Relaxed structures: CdHgO2

In CdHgO2, every Hg atom was replaced by Cu, Zn or Pb. Each began in the structure of CdHgO2, and the atoms and the lattice relaxed within its symmetry.

CdPbO2 (P4/mmm), unstable to distortion according to a learned potential, relaxed in PBE (GPAW):
{"group": "P4/mmm", "cell": {"a": 3.561, "c": 5.024}, "sites": [["Cd", "1a", 0, 0, 0], ["O", "1b", 0, 0, 0.5], ["O", "1c", 0.5, 0.5, 0], ["Pb", "1d", 0.5, 0.5, 0.5]]}

CdPbO2 (P4/mmm), held on the lattice of CdHgO2, relaxed in PBE (GPAW):
{"group": "P4/mmm", "cell": {"a": 3.433, "c": 4.841}, "sites": [["Cd", "1a", 0, 0, 0], ["O", "1b", 0, 0, 0.5], ["O", "1c", 0.5, 0.5, 0], ["Pb", "1d", 0.5, 0.5, 0.5]]}
